Relaxed structures: BiFeO3

One point defect at a time was put into BiFeO3: Fe vacancy; F interstitial. The perfect cell has 30 atoms. Its lattice was held, and the atoms relaxed.

A neutral Fe vacancy in BiFeO3 (R3c), 30-atom cell, spin-polarized, relaxed in PBEsol (VASP):
29
Lattice="-2.7725 -4.8022 0 5.5451 0 0 0 0 13.6327" pbc="T T T"
O 1.689 -2.687 0.662
O 4.255 -1.996 0.662
O 2.374 -0.119 0.662
Fe 0 -3.201 1.556
Bi 2.773 -1.601 2.399
O 1.112 -4.302 2.94
O -1.509 -3.614 2.94
O 0.397 -1.688 2.94
Fe 0 0 3.828
Bi 0 -3.201 4.681
O 2.362 -3.28 5.202
O 4.432 -1.116 5.202
O 1.523 -0.406 5.202
Fe 2.773 -1.601 6.05
Bi 0 0 7.024
O 3.922 -2.761 7.433
O 1.193 -2.016 7.433
O 3.203 -0.025 7.433
Fe 0 -3.201 8.384
Bi 2.773 -1.601 9.225
O -0.979 -4.28 9.525
O 1.424 -3.51 9.525
O -0.445 -1.814 9.525
Bi 0 -3.201 11.273
O 3.146 -3.08 12.072
O 1.305 -1.184 12.072
O 3.867 -0.538 12.072
Fe 2.773 -1.601 13.044
Bi 0 0 13.452

A neutral F interstitial in BiFeO3 (R3c), 30-atom cell, spin-polarized, relaxed in PBEsol (VASP):
31
Lattice="-2.7725 -4.8022 0 5.5451 0 0 0 0 13.6327" pbc="T T T"
Bi -0.056 -0.184 0.321
O 4.199 -2.164 0.619
O 1.618 -2.8 0.696
O 2.354 -0.196 0.656
Fe -0.055 -3.31 1.506
Bi 2.721 -1.695 2.343
O 0.374 -1.682 2.843
O 1.089 -4.306 2.923
O -1.518 -3.638 2.878
Fe -0.006 -0.016 3.726
Bi 0.025 -3.184 4.617
O 2.419 -3.158 5.105
O 4.502 -1.005 5.134
O 1.537 -0.328 5.078
Fe 2.828 -1.466 5.959
Bi 2.844 -4.592 6.795
O 0.468 -4.527 7.135
O 1.372 -1.802 7.343
O 4.048 -2.544 7.354
Fe 0.169 -2.922 8.216
Bi 3.012 -1.153 8.997
O 1.198 -3.981 9.637
O -0.356 -1.671 9.812
O -1.426 -4.406 9.89
F 2.433 -2.112 10.826
Fe -0.051 -0.098 10.87
Bi -0.055 -3.312 11.437
O 4.001 -0.413 12.094
O 3.262 -3.67 12.249
O 0.866 -1.319 12.317
Fe 2.69 -1.776 12.844
